Relaxed structures: TiCo2

The amount of Ga in TiCo2 was varied, by putting it in place of one Co atom in cells of 24 and 6 atoms. In each cell the atoms and the lattice relaxed.

TiCo2 (Fd-3m), relaxed in AM05 (VASP):
{"group": "Fd-3m", "origin": 2, "cell": {"a": 6.541}, "sites": [["Co", "16d", 0, 0, 0.5], ["Ti", "8a", 0.125, 0.125, 0.125]]}

TiCo2 (Fd-3m), relaxed in r2SCAN+SOC (our DFT code):
{"group": "Fd-3m", "origin": 2, "cell": {"a": 6.579}, "sites": [["Co", "16d", 0, 0, 0.5], ["Ti", "8a", 0.125, 0.125, 0.125]]}

TiCo2 (Fd-3m), relaxed in HSE03 (our DFT code):
{"group": "Fd-3m", "origin": 2, "cell": {"a": 6.55}, "sites": [["Co", "16d", 0, 0, 0.5], ["Ti", "8a", 0.125, 0.125, 0.125]]}

Ga substituting for Co in TiCo2 (Fd-3m), 6.25% Ga, relaxed in r2SCAN (our DFT code):
{"group": "R-3m", "cell": {"a": 9.388, "c": 11.356}, "sites": [["Co", "9d", 0, 0.5, 0.5], ["Co", "18f", 0, 0.2501, 0], ["Co", "18h", 0.0846, 0.1692, 0.6695], ["Ga", "3b", 0, 0, 0.5], ["Ti", "6c", 0, 0, 0.1235], ["Ti", "18h", 0.0061, 0.5031, 0.8744]]}

Ga substituting for Co in TiCo2 (Fd-3m), 6.25% Ga, relaxed in PBEsol (our DFT code):
{"group": "R-3m", "cell": {"a": 9.349, "c": 11.317}, "sites": [["Co", "9d", 0, 0.5, 0.5], ["Co", "18f", 0, 0.2502, 0], ["Co", "18h", 0.0845, 0.169, 0.6695], ["Ga", "3b", 0, 0, 0.5], ["Ti", "6c", 0, 0, 0.1233], ["Ti", "18h", 0.0064, 0.5032, 0.8745]]}

Ga substituting for Co in TiCo2 (Fd-3m), 6.25% Ga, relaxed in AM05 (VASP):
{"group": "R-3m", "cell": {"a": 9.333, "c": 11.296}, "sites": [["Co", "9d", 0, 0.5, 0.5], ["Co", "18f", 0, 0.2501, 0], ["Co", "18h", 0.0846, 0.1692, 0.6696], ["Ga", "3b", 0, 0, 0.5], ["Ti", "6c", 0, 0, 0.1235], ["Ti", "18h", 0.0063, 0.5031, 0.8745]]}

Ga substituting for Co in TiCo2 (Fd-3m), 6.25% Ga, relaxed in r2SCAN+SOC (our DFT code):
{"group": "R-3m", "cell": {"a": 9.39, "c": 11.357}, "sites": [["Co", "9d", 0, 0.5, 0.5], ["Co", "18f", 0, 0.25, 0], ["Co", "18h", 0.0846, 0.1692, 0.6695], ["Ga", "3b", 0, 0, 0.5], ["Ti", "6c", 0, 0, 0.1235], ["Ti", "18h", 0.0061, 0.5031, 0.8744]]}

Ga substituting for Co in TiCo2 (Fd-3m), 6.25% Ga, relaxed in HSE03 (our DFT code):
{"group": "R-3m", "cell": {"a": 9.36, "c": 11.3}, "sites": [["Co", "9d", 0, 0.5, 0.5], ["Co", "18f", 0, 0.2503, 0], ["Co", "18h", 0.0848, 0.1695, 0.669], ["Ga", "3b", 0, 0, 0.5], ["Ti", "6c", 0, 0, 0.1244], ["Ti", "18h", 0.007, 0.5035, 0.8735]]}

Ga substituting for Co in TiCo2 (Fd-3m), 6.25% Ga, relaxed in HSE06 (our DFT code):
{"group": "R-3m", "cell": {"a": 9.357, "c": 11.281}, "sites": [["Co", "9d", 0, 0.5, 0.5], ["Co", "18f", 0, 0.2505, 0], ["Co", "18h", 0.0848, 0.1696, 0.6689], ["Ga", "3b", 0, 0, 0.5], ["Ti", "6c", 0, 0, 0.1246], ["Ti", "18h", 0.007, 0.5035, 0.8733]]}

Ga substituting for Co in TiCo2 (Fd-3m), 25% Ga, relaxed in r2SCAN (our DFT code):
{"group": "R-3m", "cell": {"a": 4.81, "c": 11.293}, "sites": [["Co", "9d", 0, 0.5, 0.5], ["Ga", "3a", 0, 0, 0], ["Ti", "6c", 0, 0, 0.3759]]}

Ga substituting for Co in TiCo2 (Fd-3m), 25% Ga, relaxed in PBEsol (our DFT code):
{"group": "R-3m", "cell": {"a": 4.785, "c": 11.265}, "sites": [["Co", "9d", 0, 0.5, 0.5], ["Ga", "3a", 0, 0, 0], ["Ti", "6c", 0, 0, 0.376]]}

Ga substituting for Co in TiCo2 (Fd-3m), 25% Ga, relaxed in AM05 (VASP):
{"group": "R-3m", "cell": {"a": 4.78, "c": 11.249}, "sites": [["Co", "9d", 0, 0.5, 0.5], ["Ga", "3a", 0, 0, 0], ["Ti", "6c", 0, 0, 0.3758]]}

Ga substituting for Co in TiCo2 (Fd-3m), 25% Ga, relaxed in r2SCAN+SOC (our DFT code):
{"group": "R-3m", "cell": {"a": 4.809, "c": 11.299}, "sites": [["Co", "9d", 0, 0.5, 0.5], ["Ga", "3a", 0, 0, 0], ["Ti", "6c", 0, 0, 0.3759]]}

Ga substituting for Co in TiCo2 (Fd-3m), 25% Ga, relaxed in HSE03 (our DFT code):
{"group": "R-3m", "cell": {"a": 4.869, "c": 10.984}, "sites": [["Co", "9d", 0, 0.5, 0.5], ["Ga", "3a", 0, 0, 0], ["Ti", "6c", 0, 0, 0.3692]]}

Ga substituting for Co in TiCo2 (Fd-3m), 25% Ga, relaxed in HSE06 (our DFT code):
{"group": "R-3m", "cell": {"a": 4.878, "c": 10.932}, "sites": [["Co", "9d", 0, 0.5, 0.5], ["Ga", "3a", 0, 0, 0], ["Ti", "6c", 0, 0, 0.3682]]}
